Relaxed structures: MgZr2Au3

In MgZr2Au3, every Mg atom was replaced by Al, Ag or Cd. Each began in the structure of MgZr2Au3, and the atoms and the lattice relaxed within its symmetry.

MgZr2Au3 (P4/mmm), relaxed in PBEsol (our DFT code):
{"group": "P4/mmm", "cell": {"a": 3.084, "c": 11.577}, "sites": [["Au", "1d", 0.5, 0.5, 0.5], ["Au", "2h", 0.5, 0.5, 0.1552], ["Mg", "1a", 0, 0, 0], ["Zr", "2g", 0, 0, 0.3266]]}

MgZr2Au3 (P4/mmm), relaxed in vdW-DF-cx (VASP):
{"group": "P4/mmm", "cell": {"a": 3.095, "c": 11.561}, "sites": [["Au", "1d", 0.5, 0.5, 0.5], ["Au", "2h", 0.5, 0.5, 0.1548], ["Mg", "1a", 0, 0, 0], ["Zr", "2g", 0, 0, 0.3266]]}

MgZr2Au3 (P4/mmm), relaxed in r2SCAN (our DFT code):
{"group": "P4/mmm", "cell": {"a": 3.129, "c": 11.543}, "sites": [["Au", "1d", 0.5, 0.5, 0.5], ["Au", "2h", 0.5, 0.5, 0.1537], ["Mg", "1a", 0, 0, 0], ["Zr", "2g", 0, 0, 0.3262]]}

MgZr2Au3 (P4/mmm), relaxed in r2SCAN-L (VASP):
{"group": "P4/mmm", "cell": {"a": 3.143, "c": 11.581}, "sites": [["Au", "1d", 0.5, 0.5, 0.5], ["Au", "2h", 0.5, 0.5, 0.1535], ["Mg", "1a", 0, 0, 0], ["Zr", "2g", 0, 0, 0.326]]}

MgZr2Au3 (P4/mmm), relaxed in HSE06 (our DFT code):
{"group": "P4/mmm", "cell": {"a": 3.14, "c": 11.52}, "sites": [["Au", "1d", 0.5, 0.5, 0.5], ["Au", "2h", 0.5, 0.5, 0.1548], ["Mg", "1a", 0, 0, 0], ["Zr", "2g", 0, 0, 0.3262]]}

AlZr2Au3 (P4/mmm), relaxed in vdW-DF-cx (VASP):
{"group": "P4/mmm", "cell": {"a": 3.09, "c": 11.287}, "sites": [["Al", "1a", 0, 0, 0], ["Au", "1d", 0.5, 0.5, 0.5], ["Au", "2h", 0.5, 0.5, 0.1423], ["Zr", "2g", 0, 0, 0.3227]]}

AlZr2Au3 (P4/mmm), relaxed in r2SCAN (our DFT code):
{"group": "P4/mmm", "cell": {"a": 3.11, "c": 11.329}, "sites": [["Al", "1a", 0, 0, 0], ["Au", "1d", 0.5, 0.5, 0.5], ["Au", "2h", 0.5, 0.5, 0.1406], ["Zr", "2g", 0, 0, 0.3222]]}

AlZr2Au3 (P4/mmm), relaxed in r2SCAN-L (VASP):
{"group": "P4/mmm", "cell": {"a": 3.117, "c": 11.438}, "sites": [["Al", "1a", 0, 0, 0], ["Au", "1d", 0.5, 0.5, 0.5], ["Au", "2h", 0.5, 0.5, 0.1414], ["Zr", "2g", 0, 0, 0.3221]]}

AlZr2Au3 (P4/mmm), relaxed in HSE06 (our DFT code):
{"group": "P4/mmm", "cell": {"a": 3.118, "c": 11.297}, "sites": [["Al", "1a", 0, 0, 0], ["Au", "1d", 0.5, 0.5, 0.5], ["Au", "2h", 0.5, 0.5, 0.1395], ["Zr", "2g", 0, 0, 0.3224]]}

AgZr2Au3 (P4/mmm), unstable to distortion according to a learned potential, relaxed in r2SCAN (our DFT code):
{"group": "P4/mmm", "cell": {"a": 3.248, "c": 10.812}, "sites": [["Ag", "1a", 0, 0, 0], ["Au", "1d", 0.5, 0.5, 0.5], ["Au", "2h", 0.5, 0.5, 0.1588], ["Zr", "2g", 0, 0, 0.3241]]}

AgZr2Au3 (P4/mmm), unstable to distortion according to a learned potential, relaxed in r2SCAN-L (VASP):
{"group": "P4/mmm", "cell": {"a": 3.266, "c": 10.888}, "sites": [["Ag", "1a", 0, 0, 0], ["Au", "1d", 0.5, 0.5, 0.5], ["Au", "2h", 0.5, 0.5, 0.1607], ["Zr", "2g", 0, 0, 0.3252]]}

AgZr2Au3 (P4/mmm), unstable to distortion according to a learned potential, relaxed in HSE06 (our DFT code):
{"group": "P4/mmm", "cell": {"a": 3.3, "c": 10.534}, "sites": [["Ag", "1a", 0, 0, 0], ["Au", "1d", 0.5, 0.5, 0.5], ["Au", "2h", 0.5, 0.5, 0.1605], ["Zr", "2g", 0, 0, 0.3234]]}

CdZr2Au3 (P4/mmm), relaxed in r2SCAN (our DFT code):
{"group": "P4/mmm", "cell": {"a": 3.171, "c": 11.577}, "sites": [["Au", "1d", 0.5, 0.5, 0.5], ["Au", "2h", 0.5, 0.5, 0.1662], ["Cd", "1a", 0, 0, 0], ["Zr", "2g", 0, 0, 0.3304]]}

CdZr2Au3 (P4/mmm), relaxed in r2SCAN-L (VASP):
{"group": "P4/mmm", "cell": {"a": 3.186, "c": 11.685}, "sites": [["Au", "1d", 0.5, 0.5, 0.5], ["Au", "2h", 0.5, 0.5, 0.1683], ["Cd", "1a", 0, 0, 0], ["Zr", "2g", 0, 0, 0.3314]]}

CdZr2Au3 (P4/mmm), relaxed in HSE06 (our DFT code):
{"group": "P4/mmm", "cell": {"a": 3.151, "c": 11.727}, "sites": [["Au", "1d", 0.5, 0.5, 0.5], ["Au", "2h", 0.5, 0.5, 0.1662], ["Cd", "1a", 0, 0, 0], ["Zr", "2g", 0, 0, 0.33]]}

AlZr2Au3 (P4/mmm), held on the lattice of MgZr2Au3, relaxed in PBEsol (our DFT code):
{"group": "P4/mmm", "cell": {"a": 3.084, "c": 11.577}, "sites": [["Al", "1a", 0, 0, 0], ["Au", "1d", 0.5, 0.5, 0.5], ["Au", "2h", 0.5, 0.5, 0.1424], ["Zr", "2g", 0, 0, 0.3228]]}

AlZr2Au3 (P4/mmm), held on the lattice of MgZr2Au3, relaxed in r2SCAN (our DFT code):
{"group": "P4/mmm", "cell": {"a": 3.129, "c": 11.541}, "sites": [["Al", "1a", 0, 0, 0], ["Au", "1d", 0.5, 0.5, 0.5], ["Au", "2h", 0.5, 0.5, 0.1412], ["Zr", "2g", 0, 0, 0.3223]]}

AlZr2Au3 (P4/mmm), held on the lattice of MgZr2Au3, relaxed in r2SCAN-L (VASP):
{"group": "P4/mmm", "cell": {"a": 3.143, "c": 11.582}, "sites": [["Al", "1a", 0, 0, 0], ["Au", "1d", 0.5, 0.5, 0.5], ["Au", "2h", 0.5, 0.5, 0.1422], ["Zr", "2g", 0, 0, 0.3223]]}

AlZr2Au3 (P4/mmm), held on the lattice of MgZr2Au3, relaxed in HSE06 (our DFT code):
{"group": "P4/mmm", "cell": {"a": 3.14, "c": 11.52}, "sites": [["Al", "1a", 0, 0, 0], ["Au", "1d", 0.5, 0.5, 0.5], ["Au", "2h", 0.5, 0.5, 0.1402], ["Zr", "2g", 0, 0, 0.3226]]}
